Relaxed structures: CdTe

In CdTe, a fraction x of the Te atoms was replaced by S. Every composition used one cell of 8 atoms with 4 of these sites, and the atoms and the lattice relaxed.

Cd4Te3S (Pm-3m), unstable to distortion according to a learned potential, relaxed in PBEsol (GPAW):
{"group": "Pm-3m", "cell": {"a": 5.859}, "sites": [["Cd", "1a", 0, 0, 0], ["Cd", "3c", 0, 0.5, 0.5], ["S", "1b", 0.5, 0.5, 0.5], ["Te", "3d", 0, 0, 0.5]]}

Cd2TeS (P4/mmm), relaxed in PBEsol (GPAW):
{"group": "P4/mmm", "cell": {"a": 4.047, "c": 5.716}, "sites": [["Cd", "1a", 0, 0, 0], ["Cd", "1d", 0.5, 0.5, 0.5], ["S", "1c", 0.5, 0.5, 0], ["Te", "1b", 0, 0, 0.5]]}

Cd4TeS3 (Pm-3m), unstable to distortion according to a learned potential, relaxed in PBEsol (GPAW):
{"group": "Pm-3m", "cell": {"a": 5.567}, "sites": [["Cd", "1b", 0.5, 0.5, 0.5], ["Cd", "3d", 0, 0, 0.5], ["S", "3c", 0, 0.5, 0.5], ["Te", "1a", 0, 0, 0]]}
